Relaxed structures: Bi2InSbTe6

One point defect at a time was put into a sheet of Bi2InSbTe6: Te vacancy (site 4 of 6); Sb-on-Bi antisite (site 1 of 2). The perfect cell has 20 atoms. Its lattice was held, and the atoms relaxed.

A sheet of Bi2InSbTe6, relaxed in PBEsol (VASP):
20
Lattice="-4.2907 7.3706 0 -4.2907 -7.3706 0 0 0 20.418" pbc="T T F"
Te -6.436 -1.248 6.512
Te -2.145 -1.248 6.512
Te -4.291 -4.957 6.577
Te -4.291 2.414 6.577
Sb -4.291 -2.484 8.142
In -6.436 1.202 8.121
In -2.145 1.202 8.121
Sb -4.291 4.887 8.142
Te -4.291 -7.303 10.043
Te -4.291 0.068 10.043
Te -6.436 3.639 10.088
Te -2.145 3.639 10.088
Bi -6.436 -1.213 12.12
Bi -2.145 -1.213 12.12
Bi -4.291 -4.899 12.158
Bi -4.291 2.471 12.158
Te -4.291 -2.399 13.887
Te -6.436 1.235 13.915
Te -2.145 1.235 13.915
Te -4.291 4.972 13.887

A neutral Te vacancy (site 4 of 6) in a sheet of Bi2InSbTe6, 20-atom cell, relaxed in PBEsol (VASP):
19
Lattice="-4.2907 7.3706 0 -4.2907 -7.3706 0 0 0 20.418" pbc="T T F"
Te -4.26 -4.956 6.627
Te -2.145 -1.261 6.55
Te -4.322 2.414 6.627
Te -6.436 -1.582 6.67
In -6.436 0.986 8.033
In -2.145 1.219 8.159
Sb -4.161 -2.539 8.281
Sb -4.42 4.832 8.281
Te -4.272 -7.261 10.058
Te -6.436 -3.67 10.129
Te -4.309 0.11 10.058
Bi -2.145 -1.307 12.025
Bi -4.151 -4.749 12.063
Bi -6.436 -1.152 12.138
Bi -4.43 2.622 12.063
Te -2.145 1.315 13.565
Te -4.289 -2.361 13.898
Te -6.436 1.32 13.915
Te -4.292 5.01 13.898

A neutral Sb-on-Bi antisite (site 1 of 2) in a sheet of Bi2InSbTe6, 20-atom cell, relaxed in PBEsol (VASP):
20
Lattice="-4.2907 7.3706 0 -4.2907 -7.3706 0 0 0 20.418" pbc="T T F"
Te -6.446 -1.256 6.528
Te -2.136 -1.256 6.528
Te -4.291 -4.957 6.585
Te -4.291 2.428 6.599
Sb -4.291 -2.482 8.147
In -6.434 1.197 8.123
In -2.148 1.197 8.123
Sb -4.291 4.885 8.194
Te -4.291 0.069 10.046
Te -4.291 -7.283 10.067
Te -6.453 3.633 10.111
Te -2.128 3.633 10.111
Sb -4.291 -4.899 12.126
Bi -6.443 -1.218 12.111
Bi -2.138 -1.218 12.111
Bi -4.291 2.479 12.151
Te -4.291 -2.475 13.843
Te -6.507 1.276 13.87
Te -2.074 1.276 13.87
Te -4.291 4.972 13.884
